Relaxed structures: BaCo6As2

In BaCo6As2, every Ba atom was replaced by Sr or La. Each began in the structure of BaCo6As2, and the atoms and the lattice relaxed within its symmetry.

BaCo6As2 (P4/mmm), spin-polarized, relaxed in BEEF-vdW (VASP) (doubtful):
{"group": "P4/mmm", "cell": {"a": 3.811, "c": 9.909}, "sites": [["As", "2h", 0.5, 0.5, 0.1998], ["Ba", "1a", 0, 0, 0], ["Co", "1b", 0, 0, 0.5], ["Co", "1d", 0.5, 0.5, 0.5], ["Co", "4i", 0, 0.5, 0.3441]]}

BaCo6As2 (P4/mmm), spin-polarized, relaxed in BLYP (Quantum ESPRESSO) (doubtful):
{"group": "P4/mmm", "cell": {"a": 3.839, "c": 10.311}, "sites": [["As", "2h", 0.5, 0.5, 0.2017], ["Ba", "1a", 0, 0, 0], ["Co", "1b", 0, 0, 0.5], ["Co", "1d", 0.5, 0.5, 0.5], ["Co", "4i", 0, 0.5, 0.3473]]}

LaCo6As2 (P4/mmm), spin-polarized, unstable to distortion according to a learned potential, relaxed in BEEF-vdW (VASP):
{"group": "P4/mmm", "cell": {"a": 3.935, "c": 8.63}, "sites": [["As", "2h", 0.5, 0.5, 0.1763], ["Co", "1b", 0, 0, 0.5], ["Co", "1d", 0.5, 0.5, 0.5], ["Co", "4i", 0, 0.5, 0.3309], ["La", "1a", 0, 0, 0]]}

LaCo6As2 (P4/mmm), spin-polarized, unstable to distortion according to a learned potential, relaxed in BLYP (Quantum ESPRESSO):
{"group": "P4/mmm", "cell": {"a": 3.921, "c": 9.197}, "sites": [["As", "2h", 0.5, 0.5, 0.1791], ["Co", "1b", 0, 0, 0.5], ["Co", "1d", 0.5, 0.5, 0.5], ["Co", "4i", 0, 0.5, 0.3356], ["La", "1a", 0, 0, 0]]}

LaCo6As2 (P4/mmm), spin-polarized, unstable to distortion according to a learned potential, relaxed in r2SCAN (GPAW) (doubtful):
{"group": "P4/mmm", "cell": {"a": 3.983, "c": 8.476}, "sites": [["As", "2h", 0.5, 0.5, 0.1783], ["Co", "1b", 0, 0, 0.5], ["Co", "1d", 0.5, 0.5, 0.5], ["Co", "4i", 0, 0.5, 0.3384], ["La", "1a", 0, 0, 0]]}
